Relaxed structures: TaNO

In TaNO, one Ta atom in 8 was replaced by Nb or Mo. All runs used one cell of 24 atoms, in which the atoms and the lattice relaxed.

Nb substituting for Ta in TaNO (P21/c), 1 in 8, relaxed in PBE (Quantum ESPRESSO):
24
Lattice="4.13 0.0001 5.1388 -5.0037 5.0617 0.0067 -5.0073 -5.0654 0.0095" pbc="T T T"
N -7.247 1.291 0.119
N -2.233 1.291 0.114
O -5.45 -0.888 0.793
O -0.445 -0.888 0.784
Ta -8.737 0.233 1.127
Ta -3.726 0.23 1.116
Ta -1.722 -2.301 1.465
Ta -1.715 2.764 1.467
O -5.001 -3.422 1.79
O -5 1.644 1.795
N -3.202 -1.233 2.471
N -3.207 3.83 2.469
N -2.678 -3.825 2.688
N -2.676 1.237 2.683
O -0.883 -1.649 3.358
O -0.884 3.417 3.354
Nb -4.154 -2.768 3.704
Ta -4.162 2.298 3.689
Ta -2.157 -0.232 4.036
Ta 2.849 -0.232 4.029
O -5.436 0.88 4.366
O -0.428 0.88 4.361
N -3.639 -1.302 5.044
N 1.361 -1.298 5.036

Mo substituting for Ta in TaNO (P21/c), 1 in 8, spin-polarized, relaxed in PBE (Quantum ESPRESSO):
24
Lattice="4.1191 -0.0115 5.124 -5.012 5.0576 0.0126 -4.9931 -5.0389 0.0201" pbc="T T T"
N -7.233 1.288 0.13
N -2.242 1.307 0.099
O -5.446 -0.888 0.786
O -0.454 -0.865 0.787
Ta -3.73 0.23 1.119
Ta -8.738 0.251 1.136
Ta -1.72 -2.294 1.474
Ta -1.728 2.756 1.472
O -4.98 -3.383 1.819
O -5.001 1.641 1.8
N -3.216 -1.244 2.478
N -3.207 3.83 2.467
N -2.687 -3.787 2.697
N -2.67 1.229 2.679
O -0.871 -1.643 3.343
O -0.88 3.434 3.35
Mo -4.166 -2.756 3.698
Ta -4.158 2.295 3.688
Ta -2.17 -0.262 4.03
Ta 2.845 -0.23 4.02
O -5.448 0.914 4.381
O -0.413 0.87 4.361
N -3.677 -1.304 5.038
N 1.359 -1.301 5.027
